Relaxed structures: LuVO4

In LuVO4, one V atom in 6 was replaced by Al or Ga. All runs used one cell of 36 atoms, in which the atoms and the lattice relaxed.

Al substituting for V in LuVO4 (I41/amd), 1 in 6, spin-polarized, relaxed in r2SCAN:
{"group": "I-4m2", "cell": {"a": 7.006, "c": 18.718}, "sites": [["Al", "2c", 0, 0.5, 0.25], ["Lu", "2a", 0, 0, 0], ["Lu", "2d", 0, 0.5, 0.75], ["Lu", "4e", 0, 0, 0.3342], ["Lu", "4f", 0, 0.5, 0.0848], ["O", "8i", 0, 0.1872, 0.1092], ["O", "8i", 0, 0.1873, 0.7745], ["O", "8i", 0, 0.188, 0.4424], ["O", "8i", 0, 0.3105, 0.3103], ["O", "8i", 0, 0.3121, 0.975], ["O", "8i", 0, 0.3135, 0.6415], ["V", "2b", 0, 0, 0.5], ["V", "4e", 0, 0, 0.1677], ["V", "4f", 0, 0.5, 0.5829]]}

Al substituting for V in LuVO4 (I41/amd), 1 in 6, spin-polarized, relaxed in PBEsol:
{"group": "I-4m2", "cell": {"a": 6.991, "c": 18.627}, "sites": [["Al", "2c", 0, 0.5, 0.25], ["Lu", "2a", 0, 0, 0], ["Lu", "2d", 0, 0.5, 0.75], ["Lu", "4e", 0, 0, 0.3339], ["Lu", "4f", 0, 0.5, 0.0849], ["O", "8i", 0, 0.1873, 0.1086], ["O", "8i", 0, 0.1876, 0.7742], ["O", "8i", 0, 0.1888, 0.4423], ["O", "8i", 0, 0.3107, 0.3112], ["O", "8i", 0, 0.3115, 0.9752], ["O", "8i", 0, 0.313, 0.6418], ["V", "2b", 0, 0, 0.5], ["V", "4e", 0, 0, 0.1674], ["V", "4f", 0, 0.5, 0.583]]}

Al substituting for V in LuVO4 (I41/amd), 1 in 6, spin-polarized, relaxed in r2SCAN+rVV10:
{"group": "I-4m2", "cell": {"a": 6.982, "c": 18.677}, "sites": [["Al", "2c", 0, 0.5, 0.25], ["Lu", "2a", 0, 0, 0], ["Lu", "2d", 0, 0.5, 0.75], ["Lu", "4e", 0, 0, 0.3342], ["Lu", "4f", 0, 0.5, 0.0848], ["O", "8i", 0, 0.1876, 0.109], ["O", "8i", 0, 0.1877, 0.7744], ["O", "8i", 0, 0.1885, 0.4423], ["O", "8i", 0, 0.3101, 0.3103], ["O", "8i", 0, 0.3117, 0.9751], ["O", "8i", 0, 0.313, 0.6416], ["V", "2b", 0, 0, 0.5], ["V", "4e", 0, 0, 0.1676], ["V", "4f", 0, 0.5, 0.5829]]}

Ga substituting for V in LuVO4 (I41/amd), 1 in 6, spin-polarized, relaxed in r2SCAN:
{"group": "I-4m2", "cell": {"a": 7.016, "c": 18.816}, "sites": [["Ga", "2c", 0, 0.5, 0.25], ["Lu", "2a", 0, 0, 0], ["Lu", "2d", 0, 0.5, 0.75], ["Lu", "4e", 0, 0, 0.3352], ["Lu", "4f", 0, 0.5, 0.0832], ["O", "8i", 0, 0.1867, 0.1091], ["O", "8i", 0, 0.1868, 0.7745], ["O", "8i", 0, 0.1878, 0.4429], ["O", "8i", 0, 0.309, 0.3151], ["O", "8i", 0, 0.312, 0.9744], ["O", "8i", 0, 0.3139, 0.6418], ["V", "2b", 0, 0, 0.5], ["V", "4e", 0, 0, 0.1675], ["V", "4f", 0, 0.5, 0.5833]]}

Ga substituting for V in LuVO4 (I41/amd), 1 in 6, spin-polarized, relaxed in PBEsol:
{"group": "I-4m2", "cell": {"a": 6.998, "c": 18.716}, "sites": [["Ga", "2c", 0, 0.5, 0.25], ["Lu", "2a", 0, 0, 0], ["Lu", "2d", 0, 0.5, 0.75], ["Lu", "4e", 0, 0, 0.3343], ["Lu", "4f", 0, 0.5, 0.0835], ["O", "8i", 0, 0.1867, 0.1084], ["O", "8i", 0, 0.1871, 0.7743], ["O", "8i", 0, 0.1887, 0.4429], ["O", "8i", 0, 0.309, 0.316], ["O", "8i", 0, 0.3114, 0.9744], ["O", "8i", 0, 0.3133, 0.6421], ["V", "2b", 0, 0, 0.5], ["V", "4e", 0, 0, 0.1672], ["V", "4f", 0, 0.5, 0.5834]]}

Ga substituting for V in LuVO4 (I41/amd), 1 in 6, spin-polarized, relaxed in r2SCAN+rVV10:
{"group": "I-4m2", "cell": {"a": 6.991, "c": 18.776}, "sites": [["Ga", "2c", 0, 0.5, 0.25], ["Lu", "2a", 0, 0, 0], ["Lu", "2d", 0, 0.5, 0.75], ["Lu", "4e", 0, 0, 0.3351], ["Lu", "4f", 0, 0.5, 0.0832], ["O", "8i", 0, 0.1871, 0.109], ["O", "8i", 0, 0.1872, 0.7744], ["O", "8i", 0, 0.1882, 0.4429], ["O", "8i", 0, 0.3087, 0.3152], ["O", "8i", 0, 0.3116, 0.9744], ["O", "8i", 0, 0.3135, 0.6419], ["V", "2b", 0, 0, 0.5], ["V", "4e", 0, 0, 0.1675], ["V", "4f", 0, 0.5, 0.5833]]}
